Relaxed structures: ZrSnHf2Si4O16

One point defect at a time was put into ZrSnHf2Si4O16: O vacancy (site 2 of 5); Si vacancy (site 2 of 2); Hf-on-Si antisite (site 2 of 2). The perfect cell has 24 atoms. Its lattice was held, and the atoms relaxed.

A neutral O vacancy (site 2 of 5) in ZrSnHf2Si4O16 (Immm), 24-atom cell, relaxed in PBE:
23
Lattice="6.3925 0 0 0 -6.5677 0 -3.1963 3.2838 -5.9448" pbc="T T T"
Hf -3.074 -3.284 -5.908
O -0.111 -2.135 -5.913
O -3.132 -1.18 -5.895
O -3.132 1.18 -5.895
O -0.111 2.135 -5.913
Si 0.162 -3.284 -4.48
O 1.842 -3.284 -4.463
O -1.442 0 -4.468
O 1.39 0 -4.488
Si 3.169 0 -4.412
O -0.196 -4.431 -3.094
O -0.196 -2.137 -3.094
Zr 3.461 -3.284 -2.983
O 3.227 -1.171 -2.958
Sn -0.057 0 -2.991
O 3.227 1.171 -2.958
O 1.72 -3.284 -1.609
O 1.412 0 -1.559
Si 3.193 0 -1.524
Si 0.027 -3.284 -1.367
O 4.971 0 -1.39
O 4.702 -3.284 -1.336
Hf 3.105 -3.284 -0.062

A neutral Si vacancy (site 2 of 2) in ZrSnHf2Si4O16 (Immm), 24-atom cell, spin-polarized, relaxed in PBE:
23
Lattice="6.3925 0 0 0 -6.5677 0 -3.1963 3.2838 -5.9448" pbc="T T T"
O -0.015 2.163 -5.868
Hf 3.181 2.858 -5.885
O -0.015 -2.106 -5.802
Hf -0.015 0.012 -5.83
O -1.836 -3.292 -4.458
Si -0.015 -3.286 -4.457
O 1.806 -3.292 -4.458
O -1.407 -0.002 -4.44
O 1.377 -0.002 -4.44
O -0.015 -4.458 -3.091
Zr 3.181 -2.851 -2.997
O -0.015 -2.161 -3.036
Sn -0.015 -0.004 -2.998
O 3.181 -0.995 -2.501
O 3.181 -5.059 -2.424
Si -0.015 -3.408 -1.69
O 1.778 -3.376 -1.551
O 4.584 -3.376 -1.551
O 1.359 0.103 -1.404
O 5.003 0.103 -1.404
Si 3.181 0.139 -1.266
O -0.015 -4.775 -0.5
O -0.015 -2.283 -0.439

A neutral Hf-on-Si antisite (site 2 of 2) in ZrSnHf2Si4O16 (Immm), 24-atom cell, relaxed in PBE:
24
Lattice="6.3925 0 0 0 -6.5677 0 -3.1963 3.2838 -5.9448" pbc="T T T"
O -0.009 -2.043 -5.907
O -0.009 2.204 -5.875
O -1.828 -3.155 -4.474
Si -0.009 -3.162 -4.481
O 1.811 -3.155 -4.474
Hf 3.188 -0.378 -4.461
O -1.295 0.12 -4.44
O 1.277 0.12 -4.44
O -0.009 -4.371 -3.045
Zr 3.188 -3.454 -2.964
O -0.009 -2.059 -3.015
Sn -0.009 0.088 -2.921
O 3.188 1.129 -2.77
O 3.188 -1.306 -2.666
Si -0.009 -3.287 -1.583
O 1.766 -3.292 -1.501
O 4.609 -3.292 -1.501
O 1.417 -0.014 -1.458
O 4.958 -0.014 -1.458
Si 3.188 -0.002 -1.409
O -0.009 -4.592 -0.316
O -0.009 -2.152 -0.198
Hf 3.188 -3.186 -0.049
Hf -0.009 -0.156 -0.039
